Co9Cu2Pd (Immm)

This crystal was built from Co3Pd (I4/mmm) by replacing 66.7% of the Pd by Cu in an ordered pattern.

The geometry is from r2SCAN (500 eV cutoff) under symmetry constraints. Values from PBEsol and the machine-learned potential MACE-MPA-0 follow a separate relaxation.

Computing times, on virtual CPUs of a shared AMD EPYC server
Method | k-points | One run
r2SCAN | 8×8×8 | 2.9 min on 2 CPUs
PBEsol | 8×8×8 | 94 s on 2 CPUs
MACE-MPA-0 | n/a | under 1 s on 1 CPU
PBEsol+DMFT (w2dynamics) | 10×10×10 | not given
One run is the wall time to compute the 12-atom cell from scratch, at fixed geometry with those k-points, plus any analysis of its bands, orbitals and charges, which differs between methods. DMFT's k-points and times are for primitive cells, which can have fewer atoms, and one run covers its bands and all the iterations of its loop.

r2SCAN tends to overstate a metal's moments. The density of states is a broadened average over interpolated bands, and can be 20% or more from the value at the Fermi level itself. Bulk Co9Cu2Pd was computed with parallel spins. At its relaxed geometry under PBEsol, the lower of two antiparallel starts ends about 80 meV per magnetic atom higher, and no other order was tried.

Property | r2SCAN | PBEsol | MACE-MPA-0
Formation energy (eV/atom) | 0.065 | 0.114 | 0.107
Spin moment per atom (μB) | 1.46 | 1.28 | n/a
Volume per atom (Å³) | 11.40 | 10.97 | 11.55
Bulk modulus (GPa) | n/a | 220 | 180
Density of states within 0.4 eV of E_F (states/eV per atom) | 0.79 | 1.15 | n/a
Shear modulus (GPa) | n/a | 97 | 88

It has no band gap in r2SCAN, and the states at the Fermi level are mainly Co d. The force field EAM disagrees on the shear modulus, giving 56 GPa. Dynamical mean-field theory (PBEsol+DMFT in w2dynamics; U = 7.3 eV and J = 0.88 eV on Co d; U = 5.1 eV and J = 0.7 eV on Pd d) describes the paramagnet at 600 K. Such results depend on U and J. The paramagnet is a metal whose quasiparticles are damped, so its mass enhancement is rough. It has a mass enhancement of 3.5 and unscreened d moments of up to 1.3 μB.

At 0 K, r2SCAN finds no imaginary vibration at the zone centre. In r2SCAN it is unstable against its elements.

{"space_group": "Immm (No. 71)", "abc_angstrom": [3.59, 7.064, 10.786], "angles": [90, 90, 90], "sites": [["Co", "4i", 0, 0, 0.3302], ["Co", "2a", 0, 0, 0], ["Co", "8l", 0, 0.2464, 0.169], ["Co", "4h", 0.5, 0.2422, 0], ["Cu", "4j", 0.5, 0, 0.1673], ["Pd", "2d", 0, 0.5, 0]]}